Relaxed structures: PtPd2NiSi4

In PtPd2NiSi4, every Ni atom was replaced by Ti, Co, Ru or Ir. Each began in the structure of PtPd2NiSi4, and the atoms and the lattice relaxed within its symmetry.

PtPd2NiSi4 (Pm), relaxed in r2SCAN (VASP):
{"group": "Pm", "cell": {"a": 5.47, "b": 3.469, "c": 5.972, "beta": 90.15}, "sites": [["Ni", "1a", 0.5026, 0, 0.3036], ["Pd", "1a", 0.0048, 0, 0.1964], ["Pd", "1b", 0.4968, 0.5, 0.6839], ["Pt", "1b", 0.0006, 0.5, 0.8071], ["Si", "1a", 0.1824, 0, 0.5711], ["Si", "1a", 0.6704, 0, 0.9355], ["Si", "1b", 0.3349, 0.5, 0.0883], ["Si", "1b", 0.8076, 0.5, 0.4141]]}

PtPd2CoSi4 (Pm), relaxed in PBE (VASP):
{"group": "Pm", "cell": {"a": 5.489, "b": 3.447, "c": 6.02, "beta": 90.33}, "sites": [["Co", "1a", 0.5043, 0, 0.3033], ["Pd", "1a", 0.0071, 0, 0.1952], ["Pd", "1b", 0.4968, 0.5, 0.6871], ["Pt", "1b", 0.0011, 0.5, 0.8051], ["Si", "1a", 0.1867, 0, 0.5673], ["Si", "1a", 0.6693, 0, 0.9394], ["Si", "1b", 0.3377, 0.5, 0.093], ["Si", "1b", 0.7969, 0.5, 0.4096]]}

PtPd2RuSi4 (Pm), relaxed in PBE (VASP):
{"group": "Pm", "cell": {"a": 5.624, "b": 3.347, "c": 6.259, "beta": 90.15}, "sites": [["Pd", "1a", 0.0042, 0, 0.1942], ["Pd", "1b", 0.5, 0.5, 0.6969], ["Pt", "1b", 0.0017, 0.5, 0.8009], ["Ru", "1a", 0.5025, 0, 0.3065], ["Si", "1a", 0.1835, 0, 0.564], ["Si", "1a", 0.6744, 0, 0.9409], ["Si", "1b", 0.3287, 0.5, 0.0719], ["Si", "1b", 0.8052, 0.5, 0.4247]]}

PtPd2IrSi4 (Pm), relaxed in PBE (VASP):
{"group": "Pm", "cell": {"a": 5.563, "b": 3.541, "c": 6.074, "beta": 90.24}, "sites": [["Ir", "1a", 0.5013, 0, 0.3069], ["Pd", "1a", 0.0032, 0, 0.1925], ["Pd", "1b", 0.4991, 0.5, 0.6945], ["Pt", "1b", 0.0016, 0.5, 0.8041], ["Si", "1a", 0.1813, 0, 0.576], ["Si", "1a", 0.677, 0, 0.9273], ["Si", "1b", 0.3299, 0.5, 0.0827], ["Si", "1b", 0.8067, 0.5, 0.416]]}

PtPd2IrSi4 (Pm), relaxed in r2SCAN (VASP):
{"group": "Pm", "cell": {"a": 5.523, "b": 3.528, "c": 6.038, "beta": 90.25}, "sites": [["Ir", "1a", 0.5008, 0, 0.3065], ["Pd", "1a", 0.0021, 0, 0.1929], ["Pd", "1b", 0.4999, 0.5, 0.6948], ["Pt", "1b", 0.0022, 0.5, 0.8036], ["Si", "1a", 0.1808, 0, 0.5757], ["Si", "1a", 0.6765, 0, 0.9277], ["Si", "1b", 0.3307, 0.5, 0.0822], ["Si", "1b", 0.807, 0.5, 0.4166]]}

PtPd2TiSi4 (Pm), held on the lattice of PtPd2NiSi4, relaxed in PBE (VASP):
{"group": "Pm", "cell": {"a": 5.51, "b": 3.488, "c": 6.011, "beta": 90.17}, "sites": [["Pd", "1a", 0.007, 0, 0.1943], ["Pd", "1b", 0.4921, 0.5, 0.6796], ["Pt", "1b", 0.9885, 0.5, 0.8111], ["Si", "1a", 0.1678, 0, 0.5824], ["Si", "1a", 0.6628, 0, 0.9255], ["Si", "1b", 0.3298, 0.5, 0.0678], ["Si", "1b", 0.8373, 0.5, 0.4241], ["Ti", "1a", 0.5147, 0, 0.3152]]}
